Relaxed structures: In3GaSe4

In In3GaSe4, one Se atom in 16 (site 1 of 4) was replaced by P, S or Sb. All runs used one cell of 32 atoms, in which the atoms and the lattice relaxed.

P substituting for Se (site 1 of 4) in In3GaSe4 (P3m1), 1 in 16, spin-polarized, relaxed in PBE+D3(BJ) (VASP):
{"group": "P3m1", "cell": {"a": 7.976, "c": 16.126}, "sites": [["Ga", "1b", "1/3", "2/3", 0.0849], ["Ga", "3d", 0.3327, 0.1663, 0.0827], ["In", "1b", "1/3", "2/3", 0.9218], ["In", "1c", "2/3", "1/3", 0.4145], ["In", "1c", "2/3", "1/3", 0.588], ["In", "3d", 0.1666, 0.3332, 0.414], ["In", "3d", 0.1667, 0.3333, 0.587], ["In", "3d", 0.3143, 0.1572, 0.9187], ["P", "1a", 0, 0, 0.8413], ["Se", "1a", 0, 0, 0.1513], ["Se", "1b", "1/3", "2/3", 0.3326], ["Se", "1b", "1/3", "2/3", 0.6677], ["Se", "3d", 0.3321, 0.166, 0.6683], ["Se", "3d", 0.3336, 0.1668, 0.3327], ["Se", "3d", 0.5003, 0.0005, 0.1507], ["Se", "3d", 0.5011, 0.0022, 0.8452]]}

S substituting for Se (site 1 of 4) in In3GaSe4 (P3m1), 1 in 16, relaxed in PBE+D3(BJ) (VASP):
{"group": "P3m1", "cell": {"a": 7.917, "c": 16.446}, "sites": [["Ga", "1b", "1/3", "2/3", 0.0839], ["Ga", "3d", 0.3326, 0.1663, 0.0833], ["In", "1b", "1/3", "2/3", 0.9244], ["In", "1c", "2/3", "1/3", 0.4152], ["In", "1c", "2/3", "1/3", 0.585], ["In", "3d", 0.1665, 0.333, 0.5837], ["In", "3d", 0.1666, 0.3332, 0.4142], ["In", "3d", 0.33, 0.165, 0.9235], ["S", "1a", 0, 0, 0.8532], ["Se", "1a", 0, 0, 0.1509], ["Se", "1b", "1/3", "2/3", 0.3334], ["Se", "1b", "1/3", "2/3", 0.664], ["Se", "3d", 0.0003, 0.5002, 0.8434], ["Se", "3d", 0.3321, 0.1661, 0.6649], ["Se", "3d", 0.3341, 0.167, 0.3336], ["Se", "3d", 0.5002, 0.0005, 0.1502]]}

Sb substituting for Se (site 1 of 4) in In3GaSe4 (P3m1), 1 in 16, relaxed in PBE+D3(BJ) (VASP):
{"group": "P3m1", "cell": {"a": 7.977, "c": 16.406}, "sites": [["Ga", "1b", "1/3", "2/3", 0.0861], ["Ga", "3d", 0.3336, 0.1668, 0.0868], ["In", "1b", "1/3", "2/3", 0.9253], ["In", "1c", "2/3", "1/3", 0.4106], ["In", "1c", "2/3", "1/3", 0.5805], ["In", "3d", 0.1669, 0.3337, 0.4134], ["In", "3d", 0.1673, 0.3347, 0.5838], ["In", "3d", 0.3218, 0.1609, 0.9264], ["Sb", "1a", 0, 0, 0.8226], ["Se", "1a", 0, 0, 0.1534], ["Se", "1b", "1/3", "2/3", 0.3333], ["Se", "1b", "1/3", "2/3", 0.6647], ["Se", "3d", 0.001, 0.5005, 0.1531], ["Se", "3d", 0.3314, 0.1657, 0.3329], ["Se", "3d", 0.3356, 0.1678, 0.6624], ["Se", "3d", 0.5015, 0.003, 0.8492]]}
